Relaxed structures: Na2TaNbO6

A uniaxial stress strained Na2TaNbO6 along [110]. Positive strain is tensile. The atoms and the rest of the lattice relaxed, so that the only stress is the imposed one.

Na2TaNbO6 (Fm-3m), unstable to distortion according to a learned potential, relaxed in r2SCAN (VASP):
{"group": "Fm-3m", "cell": {"a": 7.896}, "sites": [["Na", "8c", 0.25, 0.25, 0.25], ["Nb", "4a", 0, 0, 0], ["O", "24e", 0, 0, 0.2499], ["Ta", "4b", 0, 0, 0.5]]}

Na2TaNbO6 (Fm-3m), -1% uniaxial strain along [110], relaxed in r2SCAN (VASP):
{"group": "Immm", "cell": {"a": 5.527, "b": 5.612, "c": 7.902}, "sites": [["Na", "4j", 0, 0.5, 0.2502], ["Nb", "2a", 0, 0, 0], ["O", "4i", 0, 0, 0.2499], ["O", "8n", 0.2498, 0.2498, 0], ["Ta", "2c", 0, 0, 0.5]]}

Na2TaNbO6 (Fm-3m), -1% uniaxial strain along [110], relaxed in PBEsol (VASP):
{"group": "Immm", "cell": {"a": 5.524, "b": 5.61, "c": 7.898}, "sites": [["Na", "4j", 0, 0.5, 0.2502], ["Nb", "2a", 0, 0, 0], ["O", "4i", 0, 0, 0.2498], ["O", "8n", 0.2497, 0.2497, 0], ["Ta", "2c", 0, 0, 0.5]]}

Na2TaNbO6 (Fm-3m), +1% uniaxial strain along [110], relaxed in r2SCAN (VASP):
{"group": "Immm", "cell": {"a": 5.554, "b": 5.639, "c": 7.889}, "sites": [["Na", "4j", 0, 0.5, 0.2502], ["Nb", "2a", 0, 0, 0], ["O", "4i", 0, 0, 0.2498], ["O", "8n", 0.2499, 0.2499, 0], ["Ta", "2c", 0, 0, 0.5]]}

Na2TaNbO6 (Fm-3m), +1% uniaxial strain along [110], relaxed in PBEsol (VASP):
{"group": "Immm", "cell": {"a": 5.551, "b": 5.636, "c": 7.886}, "sites": [["Na", "4j", 0, 0.5, 0.2502], ["Nb", "2a", 0, 0, 0], ["O", "4i", 0, 0, 0.2497], ["O", "8n", 0.2498, 0.2498, 0], ["Ta", "2c", 0, 0, 0.5]]}

Na2TaNbO6 (Fm-3m), +2% uniaxial strain along [110], relaxed in r2SCAN (VASP):
{"group": "Immm", "cell": {"a": 5.527, "b": 5.695, "c": 7.884}, "sites": [["Na", "4j", 0, 0.5, 0.2505], ["Nb", "2a", 0, 0, 0], ["O", "4i", 0, 0, 0.2498], ["O", "8n", 0.25, 0.25, 0], ["Ta", "2c", 0, 0, 0.5]]}

Na2TaNbO6 (Fm-3m), +2% uniaxial strain along [110], relaxed in PBEsol (VASP):
{"group": "Immm", "cell": {"a": 5.523, "b": 5.692, "c": 7.88}, "sites": [["Na", "4j", 0, 0.5, 0.2504], ["Nb", "2a", 0, 0, 0], ["O", "4i", 0, 0, 0.2496], ["O", "8n", 0.2498, 0.2498, 0], ["Ta", "2c", 0, 0, 0.5]]}

Na2TaNbO6 (Fm-3m), +2% uniaxial strain along [110], other dimensions held, relaxed in r2SCAN (VASP):
{"group": "Immm", "cell": {"a": 5.583, "b": 5.695, "c": 7.896}, "sites": [["Na", "4j", 0, 0.5, 0.2502], ["Nb", "2a", 0, 0, 0], ["O", "4i", 0, 0, 0.2497], ["O", "8n", 0.25, 0.25, 0], ["Ta", "2c", 0, 0, 0.5]]}

Na2TaNbO6 (Fm-3m), +2% uniaxial strain along [110], other dimensions held, relaxed in PBEsol (VASP):
{"group": "Immm", "cell": {"a": 5.58, "b": 5.692, "c": 7.892}, "sites": [["Na", "4j", 0, 0.5, 0.2503], ["Nb", "2a", 0, 0, 0], ["O", "4i", 0, 0, 0.2496], ["O", "8n", 0.2499, 0.2499, 0], ["Ta", "2c", 0, 0, 0.5]]}
